Relaxed structures: Mn4FeGa

In Mn4FeGa, every Fe atom was replaced by Co or Os. Each began in the structure of Mn4FeGa, and the atoms and the lattice relaxed within its symmetry.

Mn4FeGa (C2/m), spin-polarized, relaxed in PBEsol (GPAW) (doubtful):
{"group": "C2/m", "cell": {"a": 7.958, "b": 3.583, "c": 5.041, "beta": 109.04}, "sites": [["Fe", "2a", 0, 0, 0], ["Ga", "2c", 0, 0, 0.5], ["Mn", "4i", 0.1606, 0.5, 0.32], ["Mn", "4i", 0.174, 0.5, 0.8452]]}

Mn4FeGa (C2/m), spin-polarized, relaxed in r2SCAN (VASP) (doubtful):
{"group": "C2/m", "cell": {"a": 8.74, "b": 3.726, "c": 5.556, "beta": 110.55}, "sites": [["Fe", "2a", 0, 0, 0], ["Ga", "2c", 0, 0, 0.5], ["Mn", "4i", 0.1598, 0.5, 0.8328], ["Mn", "4i", 0.1682, 0.5, 0.3282]]}
